Cs2GdAgCl6 (Fm-3m)

The starting structure is Materials Project mp-1113592.

VASP relaxed the atoms and the lattice in PBE+U, with PBE PAW potentials (Cl, Ag, Cs_sv, Gd), a 520 eV cutoff, Gaussian smearing of 0.05 eV, U = 6 eV on Gd f and 4×4×4 k-points along the computed cell's own vectors. The spins are collinear and spin–orbit coupling is left out, so no moment has an orbital part. An atom's moment is the part within a sphere round it, so the atoms' moments needn't add up to the cell's. In a test, a search of spin orders like the one below ended with antiparallel spins for three in four known antiferromagnets, and with parallel ones for seven in eight ferromagnets.

Computing times, on virtual CPUs of a shared Intel Xeon server
Method | k-points | Work | Runs | Total CPU time
PBE+U (VASP) | 4×4×4 | 1 cell of 10 atoms, relaxed | 6 | 9.4 h
A total includes any relaxation, mostly from another method's geometry, and further runs for band edges, spin states, other properties or references, whose cells and meshes can differ.

The PBE+U formation energy is against the pure elements, each relaxed by the same method. It includes the fitted corrections of Wang et al. (2021) that the Materials Project uses: −0.614 eV for each Cl. In a test on known compounds, such values lay typically 0.05 eV per atom from measured enthalpies, and over 0.18 in one case of ten. It doesn't show whether the crystal is stable against other compounds.

The crystal is cubic (Fm-3m). Its 10-atom cell in POSCAR format:
Cs2GdAgCl6
1.0
0 5.4529 5.4529
5.4529 0 5.4529
5.4529 5.4529 0
Cl Ag Cs Gd
6 1 2 1
Direct
0.7544 0.2456 0.2456
0.2456 0.2456 0.7544
0.2456 0.7544 0.7544
0.2456 0.7544 0.2456
0.7544 0.2456 0.7544
0.7544 0.7544 0.2456
0.5 0.5 0.5
0.75 0.75 0.75
0.25 0.25 0.25
0 0 0

Spin moments in μB, in the same order of atoms:
PBE+U: −0.01 −0.01 −0.01 −0.01 −0.01 −0.01 0.00 0.00 0.00 6.85

Net spin moment of the 10-atom cell: PBE+U gives 7.00 μB
Formation energy: PBE+U gives −2.242 eV/atom
Volume: PBE+U gives 32.43 Å³ per atom

In PBE+U the state given has parallel spins, and a gap at the computed k-points. Its spins started with sizes of 7 μB on Gd. The crystal was first relaxed from a start with parallel spins, and two other patterns of signs were then tried at that geometry. The first state is the one given. The nearest other had antiparallel spins that cancel, and lay within 1 meV per atom of Gd of it, above or below. So small a difference leaves the true order open. The relaxation kept the symmetry of the atoms and their starting spins. Any distortions of under 0.02 Å were then averaged out.